Relaxed structures: MgS

Films of MgS with (001) faces were cut to different thicknesses. Each has the bulk's composition, and bare surfaces. The in-plane lattice was held at the bulk's, and all atoms relaxed.

The (001) surface of MgS (Fm-3m), 7.8 Å film, relaxed in PBEsol (VASP):
6
Lattice="3.6617 0 0 0 3.6617 0 0 0 18.1777" pbc="T T F"
S 0 0 6.435
Mg 1.831 1.831 6.598
Mg 0 0 9.089
S 1.831 1.831 9.089
Mg 1.831 1.831 11.58
S 0 0 11.743

The (001) surface of MgS (Fm-3m), 10.4 Å film, relaxed in PBEsol (VASP):
8
Lattice="3.6617 0 0 0 3.6617 0 0 0 20.7666" pbc="T T F"
S 0 0 6.416
Mg 1.831 1.831 6.631
Mg 0 0 9.015
S 1.831 1.831 9.129
S 0 0 11.637
Mg 1.831 1.831 11.752
Mg 0 0 14.136
S 1.831 1.831 14.35

The (001) surface of MgS (Fm-3m), 12.9 Å film, relaxed in PBEsol (VASP):
10
Lattice="3.6617 0 0 0 3.6617 0 0 0 23.3554" pbc="T T F"
S 0 0 6.421
Mg 1.831 1.831 6.616
Mg 0 0 9.038
S 1.831 1.831 9.111
S 0 0 11.678
Mg 1.831 1.831 11.678
S 1.831 1.831 14.245
Mg 0 0 14.317
Mg 1.831 1.831 16.74
S 0 0 16.935

The (001) surface of MgS (Fm-3m), 15.5 Å film, relaxed in PBEsol (VASP):
12
Lattice="3.6617 0 0 0 3.6617 0 0 0 25.9443" pbc="T T F"
S 0 0 6.419
Mg 1.831 1.831 6.621
Mg 0 0 9.029
S 1.831 1.831 9.117
S 0 0 11.662
Mg 1.831 1.831 11.703
Mg 0 0 14.241
S 1.831 1.831 14.283
S 0 0 16.827
Mg 1.831 1.831 16.915
Mg 0 0 19.323
S 1.831 1.831 19.525
